K4CaCo3F12 (P-1)

The starting structure is that of Cs4CaMg3F12 (R-3m), with Mg replaced by Co, and Cs replaced by K.

VASP relaxed the atoms and the lattice in PBE+U, with PBE PAW potentials (F, K_sv, Ca_pv, Co), a 520 eV cutoff, Gaussian smearing of 0.05 eV, U = 3.32 eV on Co d and 4×4×4 k-points along the computed cell's own vectors. The spins are collinear and spin–orbit coupling is left out, so no moment has an orbital part. An atom's moment is the part within a sphere round it, so the atoms' moments needn't add up to the cell's. In a test, such moments on V to Ni lay typically 0.2 to 0.4 μB from measured ordered moments. In a test, a search of spin orders like the one below ended with antiparallel spins for three in four known antiferromagnets, and with parallel ones for seven in eight ferromagnets.

Computing times, on virtual CPUs of a shared Intel Xeon server
Method | k-points | Work | Runs | Total CPU time
PBE+U (VASP) | 4×4×4 | 1 cell of 20 atoms, relaxed | 30 | 69 h
A total includes any relaxation, mostly from another method's geometry, and further runs for band edges, spin states, other properties or references, whose cells and meshes can differ.

The PBE+U formation energy is against the pure elements, each relaxed by the same method but with no U on Co. It includes the fitted corrections of Wang et al. (2021) that the Materials Project uses: −0.462 eV for each F and −1.638 eV for each Co. In a test on known compounds, such values lay typically 0.05 eV per atom from measured enthalpies, and over 0.18 in one case of ten. It doesn't show whether the crystal is stable against other compounds.

The crystal is triclinic (P-1). Its 20-atom cell in extended XYZ format, in Å:
20
Lattice="3.0514 5.2541 -0.1614 -2.9935 5.2207 -0.0153 -0.2656 -3.6635 10.0829" pbc="T T T"
F 0.188 2.014 0.956
F 1.84 4.442 1.545
F -1.098 4.596 1.009
F -2.044 2.353 8.346
F -0.393 4.782 8.935
F 0.894 2.2 8.882
F -1.404 2.827 3.452
F 1.284 2.543 3.7
F 0.104 5.058 3.756
F -0.308 1.737 6.135
F -1.489 4.253 6.192
F 1.2 3.968 6.439
K -0.045 -0.053 4.027
K -0.16 6.848 5.864
K 0.031 7.016 1.434
K -0.236 -0.221 8.458
Ca -0.206 6.803 9.899
Co -0.102 3.398 4.946
Co 0.127 3.572 2.22
Co -0.331 3.223 7.671

Spin moments in μB, in the same order of atoms:
PBE+U: 0.03 0.03 0.03 0.03 0.03 0.03 0.06 0.06 0.06 0.06 0.06 0.06 0.00 0.00 0.00 0.00 0.02 2.77 2.79 2.79

Net spin moment of the 20-atom cell: PBE+U gives 9.00 μB
Formation energy: PBE+U gives −2.927 eV/atom
Volume: PBE+U gives 15.85 Å³ per atom

In PBE+U the state given has parallel spins, and a gap at the computed k-points. Its spins started with sizes of 4 μB on Co. The crystal was first relaxed from a start with parallel spins, and two other patterns of signs were then tried at that geometry. The first state was taken further. The nearest other had antiparallel spins that don't cancel, with a net moment of 2.93 μB for this cell, and lay 164 meV per atom of Co above it. An order that wasn't tried may lie lower. While the symmetry was kept, the lowest of these states had partly filled d levels and no gap. So it was relaxed again with no symmetry, which lets the d orbitals fill otherwise. That lowered it by 98 meV per atom, and gave the structure and values here. The orders weren't compared again. Any distortions of under 0.02 Å were then averaged out. The crystal started in the space group R-3m and ended in P-1. That change may belong to this one state at 0 K, and need not be seen in a sample.